Relaxed structures: NbV2Si6

In NbV2Si6, every V atom was replaced by Ti, Ta or W. Each began in the structure of NbV2Si6, and the atoms and the lattice relaxed within its symmetry.

NbW2Si6 (C222), relaxed in PBE (Quantum ESPRESSO):
{"group": "C222", "cell": {"a": 4.71, "b": 8.1, "c": 6.573}, "sites": [["Nb", "2c", 0, 0.5, 0.5], ["Si", "4h", 0, 0.1618, 0.5], ["Si", "8l", 0.2428, 0.0813, 0.1659], ["W", "4k", 0.25, 0.25, 0.8352]]}
